Orthorhombic TiRuCN from first principles

TiRuCN was modelled from TiNbCN (Pmm2; itself made from NbN by substitution) by replacing Nb by Ru.

r2SCAN: meta-GGA DFT (our DFT code), gave the structure
PBEsol: plane-wave DFT (our DFT code), relaxed for itself

Computing times, on virtual CPUs of a shared AMD EPYC server
Method | k-points | One run
r2SCAN (our DFT code) | 14×13×8 | 57 s on 1 CPU
PBEsol (our DFT code) | 14×13×8 | 40 s on 1 CPU
r2SCAN+SOC (our DFT code) | 14×13×8 | 95 s on 1 CPU
TM (VASP) | 14×13×8 | not given
HSE06 (our DFT code) | 11×11×7 | 52 s on 2 CPUs
HISS (our DFT code) | 11×11×7 | 70 s on 2 CPUs
RPA@r2SCAN (VASP) | n/a | not given
One run is the wall time to compute the 4-atom cell from scratch, at fixed geometry with those k-points, plus any analysis of its bands, orbitals and charges, which differs between methods. The RPA's time for a cell covers about twenty starts of its program, on the primitive cell and several k-meshes, which count as one run.

The formation energy's elemental references include diamond-cubic C. The plasma energy is the unscreened one, from the bands' slopes on the Fermi surface, which was sampled on a fine grid of its own, and not on the k-mesh. It is not the plasmon's energy, which is shifted by transitions between bands. Among metals that have been measured, Drude fits to optical data mostly come within 10% of such values for simple and noble metals. They are up to about 40% lower for transition metals and their compounds, and lower still for strongly correlated ones. The mean over directions is a root mean square. The product ρλ of resistivity and mean free path follows from the Fermi surface alone, which was sampled on a fine grid of its own, and not on the k-mesh. It assumes one mean free path λ for all electrons, and gives neither ρ nor λ by itself. The smaller it is, the less resistivity a thin film's or wire's surfaces add. As a guide to real films it is rough: among metals that have been measured, fits to resistivity against thickness match it for some, and are larger for most, at times tenfold. The mean over directions is a harmonic one.

data_TiRuCN
_symmetry_space_group_name_H-M 'Pmm2'
_symmetry_Int_Tables_number 25
_cell_length_a 2.756
_cell_length_b 2.894
_cell_length_c 4.92
_cell_angle_alpha 90
_cell_angle_beta 90
_cell_angle_gamma 90
loop_
_atom_site_label
_atom_site_fract_x
_atom_site_fract_y
_atom_site_fract_z
C1 0 0 0.8399
N1 0 0.5 0.3391
Ti1 0.5 0.5 0.6619
Ru1 0.5 0 0.1591

Property | r2SCAN | PBEsol
Formation energy (eV/atom) | −0.256 | −0.270
Volume per atom (Å³) | 9.81 | 9.61
Drude plasma energy (mean over directions), in eV | 3.11 | 3.24
Resistivity times mean free path, ρλ (mean over directions), in 10⁻¹⁶ Ω m² | 15.7 | 14.9

It has no band gap in r2SCAN, and the states at the Fermi level are mainly Ru d and Ti d. It has none in HSE06 or HISS either. RPA@r2SCAN in the program VASP disagrees on the formation energy, giving −0.128 eV/atom.

At 0 K, PBEsol finds it unstable against strain, though PBEsol in the program Quantum ESPRESSO finds no imaginary vibration at the zone centre. The RPA's numerical error is about 5 meV per atom in a crystal with a clear gap and 15 in one without, or at times three times that, so it doesn't resolve smaller differences. In RPA@r2SCAN (VASP), at the r2SCAN geometry, this crystal's formation energy from the elements is −0.128 eV/atom.